Computed properties of Sr3ZrOsO7 (I4mm)

This crystal was derived from Sr3ZrRuO7 (I4mm; itself made from Sr3Ru2O7 by substitution) by replacing Ru by Os.

We optimised the atoms and lattice with plane-wave PBEsol, keeping the symmetry. For comparison we relaxed it with the machine-learned potential SevenNet-0.

Computing times, on virtual CPUs of a shared Intel Xeon (Granite Rapids) server
Method | k-points | One run
PBEsol | 8×8×8 | 3.2 min on 2 CPUs
HSE06 | 5×5×5 | 96 s on 16 CPUs
SevenNet-0 | n/a | under 1 s on 1 CPU
One run is the wall time to compute the 12-atom cell from scratch, at fixed geometry with those k-points, plus any analysis of its bands, orbitals and charges, which differs between methods.

A machine-learned potential finds that this structure, once disturbed, distorts and gains at least 26 meV per atom. Bulk Sr3ZrOsO7 was computed with parallel spins. At its relaxed geometry under PBEsol, the lower of two antiparallel starts ends within 15 meV per magnetic atom, so the true order is left open.

The crystal is tetragonal (I4mm). Its primitive cell in POSCAR format:
Sr3ZrOsO7
1.0
0 -4.0005 0
-4.0005 0 0
2.0002 -2.0002 -10.3501
O Sr Zr Os
7 3 1 1
Direct
0.9032 0.5968 0.1936
0.4032 0.0968 0.1936
0.0978 0.4022 0.8043
0.5978 0.9022 0.8043
0.8 0.2 0.4
0.0026 0.9974 0.9949
0.197 0.803 0.606
0.5029 0.4971 0.9943
0.6839 0.3161 0.6322
0.3112 0.6888 0.3777
0.9011 0.0989 0.1977
0.0993 0.9007 0.8014

Formation energy (eV/atom): PBEsol gives −2.600, SevenNet-0 gives −2.516
Spin moment per atom (μB): PBEsol gives 0.02
Volume per atom (Å³): PBEsol gives 13.80, SevenNet-0 gives 14.68
Bulk modulus (GPa): SevenNet-0 gives 131

It has no band gap in PBEsol. r2SCAN in a DFT program has no result, as it didn't converge within the allowed steps.

At 0 K, SevenNet-0 finds it unstable, with imaginary vibration in a supercell of 48 atoms (down to 156i cm⁻¹).